Relaxed structures: ZrSi2

Films of ZrSi2 with (100) faces were cut to different thicknesses. Each has the bulk's composition, and bare surfaces. The in-plane lattice was held at the bulk's, and all atoms relaxed.

ZrSi2 (Cmcm), relaxed in PBEsol:
{"group": "Cmcm", "cell": {"a": 3.674, "b": 14.566, "c": 3.657}, "sites": [["Si", "4c", 0, 0.2502, 0.25], ["Si", "4c", 0, 0.446, 0.75], ["Zr", "4c", 0, 0.1047, 0.75]]}

The (100) surface of ZrSi2 (Cmcm), 3.7 Å film, relaxed in PBEsol:
12
Lattice="14.5657 0 0 0 3.6566 0 0 0 14.8371" pbc="T T F"
Si 13.823 0.914 5.96
Si 0.743 2.742 5.96
Si 3.863 0.914 6.705
Si 10.702 2.742 6.705
Zr 8.708 0.914 7.086
Zr 5.858 2.742 7.086
Zr 1.425 0.914 7.751
Zr 13.141 2.742 7.751
Si 11.146 0.914 8.132
Si 3.419 2.742 8.132
Si 6.54 0.914 8.877
Si 8.026 2.742 8.877

The (100) surface of ZrSi2 (Cmcm), 5.5 Å film, relaxed in PBEsol:
18
Lattice="14.5657 0 0 0 3.6566 0 0 0 16.6742" pbc="T T F"
Si 13.845 0.914 6.429
Si 0.721 2.742 6.429
Zr 8.711 0.914 6.526
Zr 5.855 2.742 6.526
Si 3.836 0.914 6.633
Si 10.73 2.742 6.633
Zr 1.564 0.914 8.337
Si 6.447 0.914 8.337
Si 10.82 0.914 8.337
Si 3.746 2.742 8.337
Si 8.119 2.742 8.337
Zr 13.001 2.742 8.337
Si 3.836 0.914 10.041
Si 10.73 2.742 10.041
Zr 8.711 0.914 10.148
Zr 5.855 2.742 10.148
Si 13.845 0.914 10.246
Si 0.721 2.742 10.246

The (100) surface of ZrSi2 (Cmcm), 5.5 Å film, relaxed in r2SCAN:
18
Lattice="14.8638 0 0 0 3.6663 0 0 0 16.6742" pbc="T T F"
Si 14.173 0.917 6.447
Si 0.691 2.75 6.447
Zr 8.888 0.917 6.521
Zr 5.976 2.75 6.521
Si 3.954 0.917 6.638
Si 10.91 2.75 6.638
Zr 1.653 0.917 8.337
Si 6.615 0.917 8.337
Si 11.001 0.917 8.337
Si 3.863 2.75 8.337
Si 8.249 2.75 8.337
Zr 13.211 2.75 8.337
Si 3.954 0.917 10.036
Si 10.91 2.75 10.036
Zr 8.888 0.917 10.153
Si 14.173 0.917 10.227
Si 0.691 2.75 10.227
Zr 5.976 2.75 10.153

The (100) surface of ZrSi2 (Cmcm), 7.3 Å film, relaxed in PBEsol:
24
Lattice="14.5657 0 0 0 3.6566 0 0 0 18.5113" pbc="T T F"
Si 13.838 0.914 6.268
Si 0.728 2.742 6.268
Zr 8.742 0.914 6.622
Zr 5.824 2.742 6.622
Si 3.779 0.914 6.653
Si 10.787 2.742 6.653
Zr 1.493 0.914 8.263
Si 10.904 0.914 8.301
Si 3.662 2.742 8.301
Zr 13.072 2.742 8.263
Si 6.481 0.914 8.405
Si 8.085 2.742 8.405
Si 13.764 0.914 10.106
Si 0.802 2.742 10.106
Si 3.621 0.914 10.21
Zr 8.776 0.914 10.248
Zr 5.789 2.742 10.248
Si 10.945 2.742 10.21
Zr 1.459 0.914 11.89
Si 11.062 0.914 11.858
Si 3.504 2.742 11.858
Zr 13.107 2.742 11.89
Si 6.555 0.914 12.243
Si 8.011 2.742 12.243

The (100) surface of ZrSi2 (Cmcm), 7.3 Å film, relaxed in r2SCAN:
24
Lattice="14.8638 0 0 0 3.6663 0 0 0 18.5113" pbc="T T F"
Si 14.168 0.917 6.199
Si 0.695 2.75 6.199
Si 3.926 0.917 6.664
Zr 8.886 0.917 6.682
Zr 5.978 2.75 6.682
Si 10.938 2.75 6.664
Zr 1.57 0.917 8.171
Zr 13.293 2.75 8.171
Si 11.084 0.917 8.287
Si 3.78 2.75 8.287
Si 6.658 0.917 8.5
Si 8.206 2.75 8.5
Si 14.09 0.917 10.011
Si 0.774 2.75 10.011
Si 3.652 0.917 10.225
Si 11.212 2.75 10.225
Zr 9.002 0.917 10.341
Zr 5.861 2.75 10.341
Zr 1.454 0.917 11.83
Si 11.358 0.917 11.848
Si 3.506 2.75 11.848
Zr 13.41 2.75 11.83
Si 6.737 0.917 12.312
Si 8.127 2.75 12.312

The (100) surface of ZrSi2 (Cmcm), 9.2 Å film, relaxed in PBEsol:
30
Lattice="14.5657 0 0 0 3.6566 0 0 0 20.3485" pbc="T T F"
Si 13.832 0.914 6.338
Si 0.733 2.742 6.338
Si 3.726 0.914 6.633
Zr 8.795 0.914 6.557
Zr 5.77 2.742 6.557
Si 10.839 2.742 6.633
Zr 1.506 0.914 8.338
Si 6.474 0.914 8.307
Si 10.913 0.914 8.315
Si 3.653 2.742 8.315
Si 8.091 2.742 8.307
Zr 13.06 2.742 8.338
Si 3.651 0.914 10.174
Zr 8.764 0.914 10.174
Si 13.781 0.914 10.174
Si 0.785 2.742 10.174
Zr 5.801 2.742 10.174
Si 10.915 2.742 10.174
Zr 1.506 0.914 12.011
Si 6.474 0.914 12.042
Si 10.913 0.914 12.033
Si 3.653 2.742 12.033
Si 8.091 2.742 12.042
Zr 13.06 2.742 12.011
Si 3.726 0.914 13.716
Si 10.839 2.742 13.716
Zr 8.795 0.914 13.791
Zr 5.77 2.742 13.791
Si 13.832 0.914 14.01
Si 0.733 2.742 14.01

The (100) surface of ZrSi2 (Cmcm), 9.2 Å film, relaxed in r2SCAN:
30
Lattice="14.8638 0 0 0 3.6663 0 0 0 20.3485" pbc="T T F"
Si 14.16 0.917 6.331
Si 0.704 2.75 6.331
Si 3.824 0.917 6.636
Zr 8.989 0.917 6.559
Zr 5.875 2.75 6.559
Si 11.039 2.75 6.636
Zr 1.574 0.917 8.322
Si 6.646 0.917 8.301
Si 11.111 0.917 8.302
Si 3.752 2.75 8.302
Si 8.218 2.75 8.301
Zr 13.29 2.75 8.322
Si 3.732 0.917 10.174
Zr 8.95 0.917 10.174
Si 14.101 0.917 10.174
Si 0.763 2.75 10.174
Zr 5.914 2.75 10.174
Si 11.131 2.75 10.174
Zr 1.574 0.917 12.026
Si 6.646 0.917 12.047
Si 11.111 0.917 12.047
Si 3.752 2.75 12.047
Si 8.218 2.75 12.047
Zr 13.29 2.75 12.026
Si 3.824 0.917 13.712
Si 11.039 2.75 13.712
Zr 8.989 0.917 13.789
Zr 5.875 2.75 13.789
Si 14.16 0.917 14.018
Si 0.704 2.75 14.018
